Relaxed structures: Pd

One point defect at a time was put into pure Pd: Pd vacancy (site 2 of 2); C interstitial; H interstitial. The perfect cell has 36 atoms. Its lattice was held, and the atoms relaxed.

A neutral Pd vacancy (site 2 of 2) in Pd (P63/mmc), 36-atom cell, relaxed in r2SCAN (VASP):
{"group": "P-6m2", "cell": {"a": 8.27, "c": 9.122}, "sites": [["Pd", "1c", "1/3", "2/3", 0], ["Pd", "1e", "2/3", "1/3", 0], ["Pd", "3k", 0.1107, 0.5553, 0.5], ["Pd", "3k", 0.1107, 0.2215, 0.5], ["Pd", "3k", 0.4448, 0.2224, 0.5], ["Pd", "6l", 0.0003, 0.3269, 0], ["Pd", "6n", 0.2188, 0.1094, 0.2456], ["Pd", "6n", 0.2221, 0.4441, 0.2497], ["Pd", "6n", 0.5552, 0.1104, 0.2483]]}

A neutral Pd vacancy (site 2 of 2) in Pd (P63/mmc), 36-atom cell, relaxed in PBEsol (VASP):
{"group": "P-6m2", "cell": {"a": 8.195, "c": 9.011}, "sites": [["Pd", "1c", "1/3", "2/3", 0], ["Pd", "1e", "2/3", "1/3", 0], ["Pd", "3k", 0.1107, 0.5554, 0.5], ["Pd", "3k", 0.1107, 0.2215, 0.5], ["Pd", "3k", 0.4447, 0.2223, 0.5], ["Pd", "6l", 0.0002, 0.3274, 0], ["Pd", "6n", 0.2189, 0.1094, 0.2457], ["Pd", "6n", 0.222, 0.4439, 0.2497], ["Pd", "6n", 0.5553, 0.1105, 0.2484]]}

A neutral C interstitial in Pd (P63/mmc), 36-atom cell, relaxed in r2SCAN (VASP):
{"group": "P3m1", "cell": {"a": 8.27, "c": 9.122}, "sites": [["C", "1a", 0, 0, 0.6237], ["Pd", "1a", 0, 0, 0.2455], ["Pd", "1b", "1/3", "2/3", 0.2508], ["Pd", "1c", "2/3", "1/3", 0.2504], ["Pd", "3d", 0.1111, 0.5555, 0.7504], ["Pd", "3d", 0.1138, 0.2276, 0.7531], ["Pd", "3d", 0.2226, 0.4453, 0.0006], ["Pd", "3d", 0.2234, 0.1117, 0.0019], ["Pd", "3d", 0.2237, 0.4473, 0.4991], ["Pd", "3d", 0.2273, 0.1137, 0.4953], ["Pd", "3d", 0.4476, 0.2238, 0.7517], ["Pd", "3d", 0.5556, 0.1111, 0.0003], ["Pd", "3d", 0.5556, 0.1112, 0.5007], ["Pd", "6e", 0.0009, 0.3351, 0.2492]]}

A neutral H interstitial in Pd (P63/mmc), 36-atom cell, relaxed in r2SCAN (VASP):
{"group": "P3m1", "cell": {"a": 8.27, "c": 9.122}, "sites": [["H", "1a", 0, 0, 0.6407], ["Pd", "1a", 0, 0, 0.2484], ["Pd", "1b", "1/3", "2/3", 0.2499], ["Pd", "1c", "2/3", "1/3", 0.2495], ["Pd", "3d", 0.1111, 0.5555, 0.7496], ["Pd", "3d", 0.1127, 0.2255, 0.7512], ["Pd", "3d", 0.2224, 0.4448, 0.9999], ["Pd", "3d", 0.2226, 0.1113, 0.0004], ["Pd", "3d", 0.2227, 0.4453, 0.4993], ["Pd", "3d", 0.2241, 0.112, 0.4977], ["Pd", "3d", 0.4456, 0.2228, 0.7499], ["Pd", "3d", 0.5555, 0.1111, 0.9995], ["Pd", "3d", 0.5556, 0.1111, 0.4995], ["Pd", "6e", 0.0002, 0.3338, 0.2493]]}
